Relaxed structures: Cu3NF3

In Cu3NF3, one N atom in 4 was replaced by C, O or Si. All runs used one cell of 28 atoms, in which the atoms and the lattice relaxed.

C substituting for N in Cu3NF3 (Pm-3m), 1 in 4, relaxed in PBEsol (Quantum ESPRESSO):
{"group": "Im-3m", "cell": {"a": 8.301}, "sites": [["C", "2a", 0, 0, 0], ["Cu", "12d", 0, 0.25, 0.5], ["Cu", "12e", 0, 0, 0.2428], ["F", "24h", 0, 0.2512, 0.2512], ["N", "6b", 0, 0, 0.5]]}

O substituting for N in Cu3NF3 (Pm-3m), 1 in 4, relaxed in PBEsol (Quantum ESPRESSO):
{"group": "Im-3m", "cell": {"a": 8.321}, "sites": [["Cu", "12d", 0, 0.25, 0.5], ["Cu", "12e", 0, 0, 0.2601], ["F", "24h", 0, 0.2482, 0.2482], ["N", "6b", 0, 0, 0.5], ["O", "2a", 0, 0, 0]]}

Si substituting for N in Cu3NF3 (Pm-3m), 1 in 4, relaxed in PBEsol (Quantum ESPRESSO):
{"group": "Im-3m", "cell": {"a": 8.46}, "sites": [["Cu", "12d", 0, 0.25, 0.5], ["Cu", "12e", 0, 0, 0.272], ["F", "24h", 0, 0.2499, 0.2499], ["N", "6b", 0, 0, 0.5], ["Si", "2a", 0, 0, 0]]}
